Trigonal W2Ta2S5Se3 from first principles

W2Ta2S5Se3 was built from W2Mo2S5Se3 (P3m1; itself made from MoS2 by substitution) by replacing Mo by Ta.

PBE+D3(BJ): plane-wave DFT (GPAW), gave the structure

Computing times, on virtual CPUs of a shared server
Method | k-points | One run
PBE+D3(BJ) (GPAW) | 12×12×1 | 1.7 min on 8 CPUs
r2SCAN+rVV10 (VASP) | 12×12×1 | not given
One run is the wall time to compute the 12-atom cell from scratch, at fixed geometry with those k-points, plus any analysis of its bands, orbitals and charges, which differs between methods.

The density of states is a broadened average over interpolated bands, and can be 20% or more from the value at the Fermi level itself. The formation energy's elemental references include the S8 molecule.

The crystal is trigonal (P3m1). Its primitive cell in POSCAR format:
W2Ta2S5Se3
1.0
1.6375 2.8362 0
-3.275 0 0
0 0 24.515
S Se Ta W
5 3 2 2
Direct
0.6667 0.3333 0.1878
0 0 0.4378
0.6667 0.3333 0.0592
0 0 0.8132
0 0 0.9419
0 0 0.3067
0.6667 0.3333 0.6942
0.6667 0.3333 0.5567
0 0 0.1233
0.6667 0.3333 0.8777
0.6667 0.3333 0.3761
0 0 0.6253

Method | Formation energy (eV/atom) | Volume per atom (Å³) | Density of states within 0.4 eV of E_F (states/eV per atom)
PBE+D3(BJ) | −0.923 | 18.98 | 0.35

It has no band gap in PBE+D3(BJ), and the states at the Fermi level are mainly Ta d.